Hexagonal Hf3Rh3Si2Ge from first principles

This crystal was modelled from HfRhGe (P-62m) by replacing 66.7% of the Ge by Si in an ordered pattern.

Method
The geometry is from r2SCAN (VASP, 500 eV cutoff) under symmetry constraints. Single-point runs followed with LDA (GPAW). Values from PBE (VASP) and the machine-learned potential MACE-MPA-0 follow a separate relaxation.

Computing times, on virtual CPUs of a shared server
Method | k-points | One run
r2SCAN (VASP) | 6×6×8 | not given
r2SCAN (GPAW) | 6×6×8 | 1.9 min on 8 CPUs
PBE (VASP) | 6×6×8 | not given
LDA (GPAW) | 6×6×8 | 2 min on 2 CPUs
MACE-MPA-0 | n/a | under 1 s on 1 CPU
One run is the wall time to compute the 9-atom cell from scratch, at fixed geometry with those k-points, plus any analysis of its bands, orbitals and charges, which differs between methods.

The density of states is a broadened average over interpolated bands, and can be 20% or more from the value at the Fermi level itself.

Properties
Property | r2SCAN | PBE | MACE-MPA-0 | LDA
Formation energy (eV/atom) | −1.054 | −0.989 | −1.002 | n/a
Volume per atom (Å³) | 15.77 | 16.06 | 16.14 | n/a
Bulk modulus (GPa) | n/a | n/a | 190 | n/a
Density of states within 0.4 eV of E_F (states/eV per atom) | 0.52 | 0.60 | n/a | 0.58

It has no band gap in r2SCAN, and the states at the Fermi level are mainly Rh d and Hf d.

Stability
At 0 K, MACE-MPA-0 finds it unstable, with imaginary vibration in a supercell of 72 atoms (down to 40i cm⁻¹).

Structure
The crystal is hexagonal (P-6). Its primitive cell in POSCAR format:
Hf3Rh3Si2Ge
1.0
0 3.2556 -5.6389
0 3.2556 5.6389
3.8667 0 0
Si Ge Rh Hf
2 1 3 3
Direct
0.6667 0.3333 0
0 0 0.5
0.3333 0.6667 0
0.7591 0.749 0
0.251 0.0102 0
0.9898 0.2409 0
0.427 0.4209 0.5
0.5791 0.0061 0.5
0.9939 0.573 0.5